Relaxed structures: Ta2AgF12

In Ta2AgF12, one F atom in 24 (site 4 of 6) was replaced by O or S. All runs used one cell of 30 atoms, in which the atoms and the lattice relaxed.

Ta2AgF12 (P-1), relaxed in r2SCAN+D3(BJ)-ATM:
{"group": "P-1", "cell": {"a": 5.057, "b": 5.474, "c": 8.881, "alpha": 76.43, "beta": 88.28, "gamma": 65.22}, "sites": [["Ag", "1a", 0, 0, 0], ["F", "2i", 0.1643, 0.2524, 0.2728], ["F", "2i", 0.1824, 0.2808, 0.6251], ["F", "2i", 0.1969, 0.2762, 0.9243], ["F", "2i", 0.2822, 0.7374, 0.867], ["F", "2i", 0.2939, 0.7461, 0.5491], ["F", "2i", 0.3599, 0.6927, 0.2217], ["Ta", "2i", 0.2319, 0.5229, 0.7237]]}

O substituting for F (site 4 of 6) in Ta2AgF12 (P-1), 1 in 24, relaxed in r2SCAN+D3(BJ):
30
Lattice="-2.6801 4.9452 -0.1021 -7.4278 -4.8147 -0.004 -2.0811 -2.6609 8.5746" pbc="T T T"
F -4.261 3.767 0.515
F -6.676 -1.138 0.56
F -8.131 -3.33 1.059
F -5.823 1.679 1.074
F -8.952 -0.955 1.811
F -3.864 -0.903 1.854
F -5.876 -3.022 2.282
Ta -7.363 -1.894 2.283
F -3.542 1.905 2.289
Ta -5.025 3.029 2.292
F -6.535 -0.482 3.133
F -1.481 -0.484 3.186
F -8.157 -2.618 3.782
F -3.153 -2.588 3.901
F -9.035 0.059 4.55
F -4.07 0.069 4.654
F -10.727 -2.037 5.19
F -5.711 -1.995 5.456
Ta -9.852 -0.645 6.04
F -8.623 -4.425 6.169
Ta -4.818 -0.542 6.231
F -6.294 0.608 6.238
F -8.325 -1.655 6.556
F -3.212 -1.487 6.697
F -6.366 -4.284 7.407
O -3.989 0.751 7.512
F -10.63 -1.442 7.77
F -5.521 -1.384 7.954
Ag -4.761 2.205 8.42
Ag -7.129 -2.607 8.483

O substituting for F (site 4 of 6) in Ta2AgF12 (P-1), 1 in 24, relaxed in rVV10:
30
Lattice="-2.664 4.9598 -0.0851 -7.5036 -4.8946 -0.0224 -2.1103 -2.6602 8.6536" pbc="T T T"
F -4.31 3.785 0.516
F -6.745 -1.191 0.559
F -8.211 -3.4 1.078
F -5.871 1.672 1.117
F -9.032 -0.992 1.855
F -3.926 -0.888 1.912
F -5.901 -3.08 2.319
Ta -7.414 -1.947 2.314
F -3.525 1.913 2.322
Ta -5.042 3.033 2.335
F -6.586 -0.515 3.185
F -1.503 -0.474 3.223
F -8.217 -2.695 3.828
F -3.178 -2.617 3.954
F -9.105 0.027 4.576
F -4.091 0.083 4.681
F -10.798 -2.115 5.242
F -5.734 -2.047 5.488
Ta -9.912 -0.697 6.093
F -8.734 -4.493 6.21
Ta -4.855 -0.56 6.267
F -6.348 0.605 6.266
F -8.354 -1.729 6.572
F -3.218 -1.511 6.731
F -6.408 -4.341 7.444
O -3.996 0.734 7.58
F -10.661 -1.501 7.867
F -5.552 -1.377 8.032
Ag -4.772 2.216 8.52
Ag -7.188 -2.636 8.56

O substituting for F (site 4 of 6) in Ta2AgF12 (P-1), 1 in 24, relaxed in r2SCAN+D3(BJ)-ATM:
30
Lattice="-2.6926 4.9565 -0.1031 -7.4393 -4.8132 -0.0032 -2.0827 -2.6641 8.5892" pbc="T T T"
F -4.27 3.777 0.516
F -6.686 -1.133 0.56
F -8.145 -3.327 1.058
F -5.836 1.688 1.072
F -8.965 -0.95 1.809
F -3.864 -0.903 1.849
F -5.891 -3.019 2.283
Ta -7.377 -1.89 2.282
F -3.559 1.913 2.292
Ta -5.041 3.038 2.29
F -6.548 -0.48 3.133
F -1.483 -0.487 3.187
F -8.171 -2.612 3.783
F -3.158 -2.586 3.9
F -9.056 0.065 4.564
F -4.081 0.073 4.669
F -10.751 -2.025 5.204
F -5.724 -1.987 5.471
Ta -7.182 -5.591 6.157
F -8.633 -4.424 6.181
Ta -4.828 -0.537 6.247
F -6.303 0.616 6.252
F -8.351 -1.646 6.575
F -3.225 -1.482 6.714
F -6.378 -4.282 7.421
O -4.001 0.758 7.528
F -10.659 -1.431 7.783
F -5.537 -1.378 7.968
Ag -4.775 2.213 8.433
Ag -7.143 -2.604 8.497
